Cd2SO4 (P2/c)

This crystal was modelled from Zn2SO4 (P2/c; itself made from Hg2SO4 by substitution) by replacing Zn by Cd.

Method
We optimised the atoms and lattice with plane-wave PBE in Quantum ESPRESSO, keeping the symmetry. We then ran the hybrid HSE06@PBE (GPAW) and mBJ (VASP) on the result. For comparison we relaxed it with the machine-learned potential SevenNet-l3i5.

Computing times, on virtual CPUs of a shared server
Method | k-points | One run
PBE (Quantum ESPRESSO) | 5×7×4 | 4 min on 8 CPUs
mBJ (VASP) | 5×7×4 | not given
HSE06@PBE (GPAW) | 3×4×2 | not given
SevenNet-l3i5 | n/a | 1.1 s on 1 CPU
One run is the wall time to compute the 14-atom cell from scratch, at fixed geometry with those k-points, plus any analysis of its bands, orbitals and charges, which differs between methods.

The HSE06@PBE k-mesh misses a band edge, which was reached by a step of 0.63 eV along the PBE bands. The formation energy's elemental references include the S8 molecule.

Structure
Monoclinic, P2/c (No. 13), with a = 6.247 Å, b = 4.630 Å, c = 8.645 Å, β = 93.8°
O 4g (0.507, 0.223, 0.109), 4g (0.301, 0.593, 0.236)
S 2f (1/2, 0.417, 1/4)
Cd 4g (0.202, 0.078, 0.531)

S has 4 O at 1.48 to 1.52 Å.

Stability
At 0 K, SevenNet-l3i5 finds no imaginary vibration in a supercell of 56 atoms.

Properties
Band gap (eV): PBE gives 1.74, HSE06@PBE gives 2.54, mBJ gives 2.85
Formation energy (eV/atom): PBE gives −1.153
Volume per atom (Å³): PBE gives 17.82, SevenNet-l3i5 gives 18.37
Bulk modulus (GPa): SevenNet-l3i5 gives 23
Harmonic-mean electron mass (m_e): PBE gives 0.370, mBJ gives 0.456
Harmonic-mean hole mass (m_e): PBE gives 0.60, mBJ gives 0.85

In PBE the gap is indirect; the valence edge is mainly Cd s and O p.